Orthorhombic FeMnNi3 from first principles

This crystal was modelled from FeCoNi3 (Imm2; itself made from Ni by substitution) by replacing Co by Mn.

Method
PBEsol: plane-wave DFT, gave the structure
HSE06: hybrid DFT, at the PBEsol geometry
PET-OMat-S: machine-learned potential, relaxed for itself
r2SCAN: meta-GGA DFT, relaxed for itself

Computing times, on virtual CPUs of a shared Intel Xeon server
Method | k-points | One run
PBEsol | 16×16×16 | 5.4 min on 4 CPUs
r2SCAN | 16×16×16 | 4.7 min on 8 CPUs
HSE06 | 13×13×13 | 6.3 min on 16 CPUs
HSE03 | 13×13×13 | 5.3 min on 16 CPUs
PET-OMat-S | n/a | under 1 s on 1 CPU
PBEsol+DMFT (w2dynamics) | 14×14×14 | not given
One run is the wall time to compute the 5-atom cell from scratch, at fixed geometry with those k-points, plus any analysis of its bands, orbitals and charges, which differs between methods. DMFT's k-points and times are for primitive cells, which can have fewer atoms, and one run covers its bands and all the iterations of its loop.

The formation energy's elemental references include antiferromagnetic fcc Mn. HSE06 tends to make a metal's bands too wide and its moments too large, so a GGA is often nearer to measurement. The density of states is a broadened average over interpolated bands, and can be 20% or more from the value at the Fermi level itself. Bulk FeMnNi3 was computed with parallel spins. At its relaxed geometry under PBEsol, the lower of two antiparallel starts ends within 15 meV per magnetic atom, so the true order is left open.

Structure
The crystal is orthorhombic (Imm2). Its primitive cell in extended XYZ format, in Å:
5
Lattice="-2.4793 0 0 0 3.4621 0 1.2396 -1.7311 -6.2737" pbc="T T T"
Fe -1.24 1.731 -6.23
Mn 0 0 -2.544
Ni -1.24 1.731 -1.249
Ni -1.24 1.731 -3.764
Ni 0 0 -5.034

Properties
Property | Method and value
Formation energy (eV/atom) | PBEsol gives −0.001, PET-OMat-S gives −0.040
Spin moment per atom (μB) | PBEsol gives 1.30, HSE06 gives 1.80, r2SCAN gives 1.75
Volume per atom (Å³) | PBEsol gives 10.77, PET-OMat-S gives 11.45
Bulk modulus (GPa) | PET-OMat-S gives 143
Density of states at E_F (states/eV per atom) | PBEsol gives 1.32, HSE06 gives 0.31, r2SCAN gives 0.53

It has no band gap in PBEsol, and the states at the Fermi level are mainly Ni d and Mn d. It has none in HSE06 or HSE03 either. Dynamical mean-field theory (PBEsol+DMFT in w2dynamics; U = 6.6 eV and J = 0.82 eV on Fe d; U = 6 eV and J = 0.76 eV on Mn d; U = 8.5 eV and J = 0.93 eV on Ni d) describes the paramagnet at 600 K. Such results depend on U and J. The paramagnet is a bad metal, in which d electrons of Fe and Mn scatter too strongly to form quasiparticles, so it has no mass enhancement. It has unscreened d moments of up to 3.0 μB.

Stability
At 0 K, PET-OMat-S finds no imaginary vibration in a supercell of 40 atoms.